Relaxed structures: Zr6FeSi2

One point defect at a time was put into Zr6FeSi2: Si vacancy; Fe-on-Si antisite; Zr vacancy (14-fold site). The perfect cell has 27 atoms. Its lattice was held, and the atoms relaxed.

Zr6FeSi2 (P31m), relaxed in r2SCAN:
{"group": "P31m", "cell": {"a": 7.543, "c": 3.503}, "sites": [["Fe", "1a", 0, 0, 0.0001], ["Si", "2b", "1/3", "2/3", 0.5001], ["Zr", "3c", 0, 0.249, 0.4999], ["Zr", "3c", 0, 0.5875, 0]]}

Zr6FeSi2 (P31m), relaxed in PBEsol:
{"group": "P31m", "cell": {"a": 7.468, "c": 3.46}, "sites": [["Fe", "1a", 0, 0, 0.9993], ["Si", "2b", "1/3", "2/3", 0.5001], ["Zr", "3c", 0, 0.2502, 0.5], ["Zr", "3c", 0, 0.587, 0.0001]]}

A neutral Si vacancy in Zr6FeSi2 (P31m), 27-atom cell, relaxed in r2SCAN:
{"group": "R3", "cell": {"a": 13.065, "c": 10.51}, "sites": [["Fe", "9b", 0.0018, 0.3415, 0.9997], ["Si", "3a", 0, 0, 0.169], ["Si", "3a", 0, 0, 0.8308], ["Si", "9b", 0.0019, 0.6667, 0.1664], ["Zr", "9b", 0.0588, 0.8599, 0.999], ["Zr", "9b", 0.059, 0.8592, 0.675], ["Zr", "9b", 0.0621, 0.8586, 0.3258], ["Zr", "9b", 0.1647, 0.4176, 0.833], ["Zr", "9b", 0.1649, 0.4161, 0.5027], ["Zr", "9b", 0.1701, 0.4212, 0.1651]]}

A neutral Si vacancy in Zr6FeSi2 (P31m), 27-atom cell, relaxed in PBEsol:
{"group": "R3", "cell": {"a": 12.934, "c": 10.381}, "sites": [["Fe", "9b", 0.001, 0.3381, 0.9998], ["Si", "3a", 0, 0, 0.1682], ["Si", "3a", 0, 0, 0.8318], ["Si", "9b", 0.0018, 0.6667, 0.1664], ["Zr", "9b", 0.0589, 0.8605, 0.9999], ["Zr", "9b", 0.0592, 0.8597, 0.673], ["Zr", "9b", 0.0614, 0.8592, 0.3269], ["Zr", "9b", 0.1659, 0.4179, 0.8338], ["Zr", "9b", 0.1661, 0.4166, 0.5008], ["Zr", "9b", 0.1706, 0.4216, 0.166]]}

A neutral Fe-on-Si antisite in Zr6FeSi2 (P31m), 27-atom cell, relaxed in r2SCAN:
{"group": "R3", "cell": {"a": 13.065, "c": 10.51}, "sites": [["Fe", "3a", 0, 0, 0.4223], ["Fe", "9b", 0.0144, 0.345, 0.336], ["Si", "3a", 0, 0, 0.1848], ["Si", "3a", 0, 0, 0.8388], ["Si", "9b", 0.0041, 0.6667, 0.5012], ["Zr", "9b", 0.0583, 0.8636, 0.0091], ["Zr", "9b", 0.0586, 0.8651, 0.6695], ["Zr", "9b", 0.0661, 0.853, 0.3277], ["Zr", "9b", 0.1616, 0.4152, 0.838], ["Zr", "9b", 0.1679, 0.4186, 0.5097], ["Zr", "9b", 0.1736, 0.4275, 0.1602]]}

A neutral Fe-on-Si antisite in Zr6FeSi2 (P31m), 27-atom cell, relaxed in PBEsol:
{"group": "R3", "cell": {"a": 12.934, "c": 10.381}, "sites": [["Fe", "3a", 0, 0, 0.4259], ["Fe", "9b", 0.0088, 0.3395, 0.3365], ["Si", "3a", 0, 0, 0.1842], ["Si", "3a", 0, 0, 0.8387], ["Si", "9b", 0.0041, 0.6668, 0.5013], ["Zr", "9b", 0.0578, 0.8652, 0.668], ["Zr", "9b", 0.0587, 0.8635, 0.0084], ["Zr", "9b", 0.0661, 0.8541, 0.3292], ["Zr", "9b", 0.1631, 0.4152, 0.8371], ["Zr", "9b", 0.1687, 0.4192, 0.5072], ["Zr", "9b", 0.1737, 0.4271, 0.1627]]}

A neutral Zr vacancy (14-fold site) in Zr6FeSi2 (P31m), 27-atom cell, relaxed in r2SCAN:
26
Lattice="-3.7715 6.5325 3.5033 -3.7715 -6.5325 3.5033 7.5431 0 3.5033" pbc="T T T"
Fe -0.128 0.222 0.156
Zr -0.883 -1.627 1.734
Zr 1.851 -0.049 1.734
Fe -0.129 0.224 3.351
Zr -2.102 3.64 3.439
Zr -2.283 -3.871 3.513
Zr 1.555 -2.694 3.485
Zr 4.494 0.041 3.513
Zr -3.019 0.108 3.466
Zr 1.416 2.669 3.466
Si -3.712 -2.058 5.196
Zr -0.895 -1.606 5.2
Zr 1.839 -0.028 5.2
Si 3.639 2.186 5.196
Si -0.018 -4.367 5.269
Si 3.791 -2.168 5.269
Zr -5.698 -0.042 5.323
Si -3.766 2.138 5.279
Si 0.031 4.331 5.279
Zr 2.886 4.913 5.323
Zr -0.923 1.599 5.406
Fe 0.058 -0.1 7.026
Zr -3.115 -0.038 7.033
Zr 1.591 2.679 7.033
Zr 1.625 -2.814 7.067
Zr -0.93 1.61 8.659

A neutral Zr vacancy (14-fold site) in Zr6FeSi2 (P31m), 27-atom cell, relaxed in PBEsol:
26
Lattice="-3.7338 6.4671 3.4603 -3.7338 -6.4671 3.4603 7.4676 0 3.4603" pbc="T T T"
Fe -0.099 0.171 0.142
Zr -0.893 -1.621 1.718
Zr 1.85 -0.037 1.718
Fe -0.112 0.194 3.306
Zr 1.534 -2.658 3.447
Zr -3 0.099 3.423
Zr 1.415 2.647 3.423
Zr -2.092 3.623 3.401
Zr -2.25 -3.832 3.473
Zr 4.444 0.033 3.473
Si -3.681 -2.05 5.134
Zr -0.895 -1.599 5.146
Zr 1.832 -0.024 5.146
Si 3.616 2.163 5.134
Si -0.018 -4.318 5.21
Si 3.748 -2.144 5.21
Zr -5.628 -0.039 5.245
Si -3.73 2.125 5.212
Si 0.025 4.293 5.212
Zr 2.848 4.855 5.245
Zr -0.921 1.595 5.32
Fe 0.044 -0.076 6.942
Zr -3.086 -0.03 6.943
Zr 1.569 2.658 6.943
Zr 1.609 -2.788 6.979
Zr -0.928 1.608 8.566
